Relaxed structures: YAl

In YAl, a fraction x of the Y atoms was replaced by Sc. Every composition used one cell of 8 atoms with 4 of these sites, and the atoms and the lattice relaxed.

YAl (Pm-3m), relaxed in r2SCAN (VASP):
{"group": "Pm-3m", "cell": {"a": 3.601}, "sites": [["Al", "1b", 0.5, 0.5, 0.5], ["Y", "1a", 0, 0, 0]]}

YAl (Pm-3m), relaxed in HSE06 (VASP):
{"group": "Pm-3m", "cell": {"a": 3.591}, "sites": [["Al", "1b", 0.5, 0.5, 0.5], ["Y", "1a", 0, 0, 0]]}

YAl (Pm-3m), relaxed in vdW-DF-cx (SIESTA):
{"group": "Pm-3m", "cell": {"a": 3.574}, "sites": [["Al", "1b", 0.5, 0.5, 0.5], ["Y", "1a", 0, 0, 0]]}

Y3ScAl4 (Im-3m), relaxed in PBEsol (GPAW):
{"group": "Im-3m", "cell": {"a": 7.026}, "sites": [["Al", "8c", 0.25, 0.25, 0.25], ["Sc", "2a", 0, 0, 0], ["Y", "6b", 0, 0, 0.5]]}

Y3ScAl4 (Im-3m), relaxed in HSE06 (VASP):
{"group": "Im-3m", "cell": {"a": 7.082}, "sites": [["Al", "8c", 0.25, 0.25, 0.25], ["Sc", "2a", 0, 0, 0], ["Y", "6b", 0, 0, 0.5]]}

YScAl2 (P4/mmm), relaxed in r2SCAN (VASP):
{"group": "P4/mmm", "cell": {"a": 4.904, "c": 3.55}, "sites": [["Al", "2e", 0, 0.5, 0.5], ["Sc", "1a", 0, 0, 0], ["Y", "1c", 0.5, 0.5, 0]]}

YScAl2 (P4/mmm), relaxed in PBEsol (GPAW):
{"group": "P4/mmm", "cell": {"a": 4.861, "c": 3.511}, "sites": [["Al", "2e", 0, 0.5, 0.5], ["Sc", "1a", 0, 0, 0], ["Y", "1c", 0.5, 0.5, 0]]}

YScAl2 (P4/mmm), relaxed in HSE06 (VASP):
{"group": "P4/mmm", "cell": {"a": 4.908, "c": 3.529}, "sites": [["Al", "2e", 0, 0.5, 0.5], ["Sc", "1a", 0, 0, 0], ["Y", "1c", 0.5, 0.5, 0]]}

YScAl2 (P4/mmm), relaxed in vdW-DF-cx (SIESTA):
{"group": "P4/mmm", "cell": {"a": 4.884, "c": 3.527}, "sites": [["Al", "2e", 0, 0.5, 0.5], ["Sc", "1a", 0, 0, 0], ["Y", "1c", 0.5, 0.5, 0]]}

YSc3Al4 (Im-3m), relaxed in PBEsol (GPAW):
{"group": "Im-3m", "cell": {"a": 6.813}, "sites": [["Al", "8c", 0.25, 0.25, 0.25], ["Sc", "6b", 0, 0, 0.5], ["Y", "2a", 0, 0, 0]]}

YSc3Al4 (Im-3m), relaxed in HSE06 (VASP):
{"group": "Im-3m", "cell": {"a": 6.862}, "sites": [["Al", "8c", 0.25, 0.25, 0.25], ["Sc", "6b", 0, 0, 0.5], ["Y", "2a", 0, 0, 0]]}

ScAl (Pm-3m), relaxed in r2SCAN (VASP):
{"group": "Pm-3m", "cell": {"a": 3.372}, "sites": [["Al", "1b", 0.5, 0.5, 0.5], ["Sc", "1a", 0, 0, 0]]}

ScAl (Pm-3m), relaxed in HSE06 (VASP):
{"group": "Pm-3m", "cell": {"a": 3.368}, "sites": [["Al", "1b", 0.5, 0.5, 0.5], ["Sc", "1a", 0, 0, 0]]}
